Relaxed structures: AuInSn

Films of AuInSn with (0001) faces were cut to different thicknesses. Each has the bulk's composition, and bare surfaces. Indices refer to the conventional cell of the ordered crystal (R-3m). On the cubic axes of the simpler crystal in which In and Sn aren't told apart, (0001) is of the type {111}. The in-plane lattice was held at the bulk's, and all atoms relaxed.

The (0001) surface of AuInSn (R-3m), 7.6 Å film, relaxed in PBEsol:
6
Lattice="4.6693 0 0 -2.3347 4.0438 0 0 0 18.6538" pbc="T T F"
Sn 2.335 1.348 6.502
Au 0 2.696 7.489
In 0 0 8.29
In 0 2.696 10.364
Au 0 0 11.165
Sn 2.335 1.348 12.152

The (0001) surface of AuInSn (R-3m), 15.3 Å film, relaxed in PBEsol:
12
Lattice="4.6693 0 0 -2.3347 4.0438 0 0 0 26.2792" pbc="T T F"
Sn 2.335 1.348 6.528
Au 0 2.696 7.451
In 0 0 8.339
In 0 2.696 10.26
Au 0 0 11.21
Sn 2.335 1.348 12.184
Sn 0 0 14.095
Au 2.335 1.348 15.069
In 0 2.696 16.019
In 2.335 1.348 17.94
Au 0 2.696 18.828
Sn 0 0 19.752

The (0001) surface of AuInSn (R-3m), 22.9 Å film, relaxed in PBEsol:
18
Lattice="4.6693 0 0 -2.3347 4.0438 0 0 0 33.9046" pbc="T T F"
Sn 2.335 1.348 6.503
Au 0 2.696 7.439
In 0 0 8.321
In 0 2.696 10.249
Au 0 0 11.183
Sn 2.335 1.348 12.151
Sn 0 0 14.102
Au 2.335 1.348 15.042
In 0 2.696 16.028
In 2.335 1.348 17.877
Au 0 2.696 18.862
Sn 0 0 19.803
Sn 0 2.696 21.754
Au 0 0 22.721
In 2.335 1.348 23.655
In 0 0 25.584
Au 2.335 1.348 26.465
Sn 0 2.696 27.402
